Relaxed structures: CoPd

The outermost plane of Pd on both faces of a (100) film of CoPd was replaced by Ni, Cu or Ir. The film has 12 atoms in its cell. They relaxed, at the in-plane lattice that an earlier step gave it.

A (100) film of CoPd, about 8 Å thick ({110} on the underlying cubic axes), spin-polarized, relaxed in PBEsol (VASP):
12
Lattice="3.5454 0 0 0 5.4251 0 0 0 19.5917" pbc="T T F"
Pd 1.773 4.649 6.467
Co 1.773 2.195 6.779
Pd 0 0.752 7.739
Co 0 3.303 7.859
Pd 1.773 4.664 9.124
Co 1.773 2.126 9.152
Co 0 3.299 10.439
Pd 0 0.761 10.467
Co 1.773 2.122 11.733
Pd 1.773 4.674 11.852
Co 0 3.231 12.812
Pd 0 0.776 13.125

A (100) film of CoPd, about 8 Å thick ({110} on the underlying cubic axes), with Ni for the outermost Pd, spin-polarized, relaxed in PBEsol (VASP):
12
Lattice="3.5454 0 0 0 5.4251 0 0 0 19.6588" pbc="T T F"
Ni 1.773 4.597 6.721
Co 1.773 2.244 6.847
Pd 0 0.704 7.714
Co 0 3.343 7.862
Co 1.773 2.124 9.191
Pd 1.773 4.664 9.182
Pd 0 0.761 10.476
Co 0 3.301 10.468
Co 1.773 2.082 11.797
Pd 1.773 4.722 11.945
Co 0 3.181 12.812
Ni 0 0.828 12.938

A (100) film of CoPd, about 8 Å thick ({110} on the underlying cubic axes), with Cu for the outermost Pd, spin-polarized, relaxed in PBEsol (VASP):
12
Lattice="3.5454 0 0 0 5.4251 0 0 0 19.6588" pbc="T T F"
Cu 1.773 4.703 6.629
Co 1.773 2.262 6.858
Pd 0 0.722 7.738
Co 0 3.344 7.853
Co 1.773 2.125 9.202
Pd 1.773 4.67 9.166
Pd 0 0.755 10.492
Co 0 3.3 10.457
Co 1.773 2.081 11.805
Pd 1.773 4.703 11.92
Co 0 3.163 12.801
Cu 0 0.722 13.03

A (100) film of CoPd, about 8 Å thick ({110} on the underlying cubic axes), with Ir for the outermost Pd, spin-polarized, relaxed in PBEsol (VASP):
12
Lattice="3.5454 0 0 0 5.4251 0 0 0 19.6588" pbc="T T F"
Ir 1.773 4.601 6.61
Co 1.773 2.169 6.765
Pd 0 0.74 7.731
Co 0 3.337 7.8
Co 1.773 2.126 9.183
Pd 1.773 4.647 9.193
Pd 0 0.778 10.466
Co 0 3.299 10.476
Co 1.773 2.088 11.859
Pd 1.773 4.685 11.928
Co 0 3.256 12.893
Ir 0 0.824 13.049
